Trigonal Nb3Mo3IrAl from first principles

This crystal was built from Nb3Mo3CuAl (R3; itself made from Nb3Mo3Al2 by substitution) by replacing Cu by Ir.

How was it computed?
r2SCAN: meta-GGA DFT, gave the structure
HSE06: hybrid DFT, relaxed for itself
PBEsol: plane-wave DFT, relaxed for itself
MACE-MPA-0: machine-learned potential, relaxed for itself

Computing times, on virtual CPUs of a shared Intel Xeon server
Method | k-points | One run
r2SCAN | 8×8×8 | 1.8 min on 1 CPU
PBEsol | 8×8×8 | 1.7 min on 1 CPU
r2SCAN+SOC | 8×8×8 | 2.2 min on 4 CPUs
HSE06 | 7×7×7 | 1.9 min on 6 CPUs
MACE-MPA-0 | n/a | under 1 s on 1 CPU
One run is the wall time to compute the 8-atom cell from scratch, at fixed geometry with those k-points, plus any analysis of its bands, orbitals and charges, which differs between methods.

HSE06 tends to make a metal's bands too wide and its moments too large, so a GGA is often nearer to measurement. The density of states is a broadened average over interpolated bands, and can be 20% or more from the value at the Fermi level itself. A review of the runs doubts the density of states, as the average over energy may be far from the value at the Fermi level itself, and can even change the other way.

What does the calculation predict?
Property | r2SCAN | HSE06 | PBEsol | MACE-MPA-0
Formation energy (eV/atom) | −0.281 | −0.282 | −0.254 | −0.260
Volume per atom (Å³) | 16.18 | 15.98 | 15.87 | 16.37
Bulk modulus (GPa) | n/a | n/a | 234 | 184
Density of states at E_F (states/eV per atom) | 1.10 | 0.86 | 1.15 | n/a
Shear modulus (GPa) | n/a | n/a | 94 | 74
Debye temperature from elasticity (K) | n/a | n/a | 402 | 358
Highest phonon at Γ (cm⁻¹) | n/a | n/a | 325 | 266

It has no band gap in r2SCAN, and the states at the Fermi level are mainly Mo d and Nb d. It has none in HSE06 either.

What is known of its stability?
At 0 K, r2SCAN finds no imaginary vibration in a supercell of 64 atoms.

Where are the atoms?
Trigonal, R3 (No. 146, hexagonal axes), with a = 7.162 Å, c = 8.743 Å
Al 3a (0, 0, 0.247)
Ir 3a (0, 0, 0.748)
Nb 9b (0.0781, 0.6639, 0.169)
Mo 9b (0.4154, 0.0878, 0.333)